Relaxed structures: Ta4VMo

The outermost plane of V on both faces of a (110) film of Ta4VMo was replaced by Ti, Cr or Nb. The film has 24 atoms in its cell. They relaxed, at the in-plane lattice that an earlier step gave it.

A (110) film of Ta4VMo, about 9 Å thick, relaxed in PBEsol:
24
Lattice="9.6825 0 0 0 4.5153 0 0 0 19.773" pbc="T T F"
Mo 4.841 0 6.548
Ta 1.517 0 6.624
Ta 8.166 0 6.624
Ta 3.3 2.258 6.577
Ta 6.383 2.258 6.577
V 0 2.258 6.683
V 0 0 8.749
Ta 3.271 0 8.745
Ta 6.412 0 8.745
Mo 4.841 2.258 8.743
Ta 1.533 2.258 8.751
Ta 8.15 2.258 8.751
Ta 1.533 0 11.022
Mo 4.841 0 11.03
Ta 8.15 0 11.022
V 0 2.258 11.024
Ta 3.271 2.258 11.028
Ta 6.412 2.258 11.028
V 0 0 13.09
Ta 1.517 2.258 13.149
Ta 8.166 2.258 13.149
Ta 3.3 0 13.196
Ta 6.383 0 13.196
Mo 4.841 2.258 13.225

A (110) film of Ta4VMo, about 9 Å thick, with Ti for the outermost V, relaxed in PBEsol:
24
Lattice="9.6825 0 0 0 4.5153 0 0 0 19.6787" pbc="T T F"
Mo 4.841 0 6.501
Ti 0 2.258 6.459
Ta 3.3 2.258 6.529
Ta 6.382 2.258 6.529
Ta 1.588 0 6.581
Ta 8.094 0 6.581
V 0 0 8.666
Ta 3.274 0 8.706
Ta 6.409 0 8.706
Ta 1.525 2.258 8.714
Mo 4.841 2.258 8.7
Ta 8.158 2.258 8.714
Ta 1.525 0 10.965
Mo 4.841 0 10.979
Ta 8.158 0 10.965
V 0 2.258 11.013
Ta 3.274 2.258 10.972
Ta 6.409 2.258 10.972
Ta 3.3 0 13.149
Ta 6.382 0 13.149
Ta 1.588 2.258 13.098
Ta 8.094 2.258 13.098
Ti 0 0 13.22
Mo 4.841 2.258 13.178

A (110) film of Ta4VMo, about 9 Å thick, with Cr for the outermost V, relaxed in PBEsol:
24
Lattice="9.6825 0 0 0 4.5153 0 0 0 19.6787" pbc="T T F"
Mo 4.841 0 6.502
Ta 3.298 2.258 6.545
Ta 6.384 2.258 6.545
Ta 1.475 0 6.573
Ta 8.208 0 6.573
Cr 0 2.258 6.735
V 0 0 8.719
Ta 3.265 0 8.696
Ta 6.417 0 8.696
Ta 1.531 2.258 8.701
Mo 4.841 2.258 8.7
Ta 8.151 2.258 8.701
Ta 1.531 0 10.978
Mo 4.841 0 10.979
Ta 8.151 0 10.978
V 0 2.258 10.96
Ta 3.265 2.258 10.983
Ta 6.417 2.258 10.983
Cr 0 0 12.944
Ta 3.298 0 13.134
Ta 6.384 0 13.134
Ta 1.475 2.258 13.106
Ta 8.208 2.258 13.106
Mo 4.841 2.258 13.177

A (110) film of Ta4VMo, about 9 Å thick, with Nb for the outermost V, relaxed in PBEsol:
24
Lattice="9.6825 0 0 0 4.5153 0 0 0 19.6787" pbc="T T F"
Ta 1.573 0 6.548
Mo 4.841 0 6.498
Ta 8.11 0 6.548
Nb 0 2.258 6.46
Ta 3.31 2.258 6.516
Ta 6.372 2.258 6.516
V 0 0 8.699
Ta 3.272 0 8.701
Ta 6.411 0 8.701
Ta 1.535 2.258 8.716
Mo 4.841 2.258 8.698
Ta 8.147 2.258 8.716
Ta 1.535 0 10.963
Mo 4.841 0 10.981
Ta 8.147 0 10.963
V 0 2.258 10.98
Ta 3.272 2.258 10.978
Ta 6.411 2.258 10.978
Ta 1.573 2.258 13.13
Ta 8.11 2.258 13.13
Nb 0 0 13.219
Ta 3.31 0 13.163
Ta 6.372 0 13.163
Mo 4.841 2.258 13.181
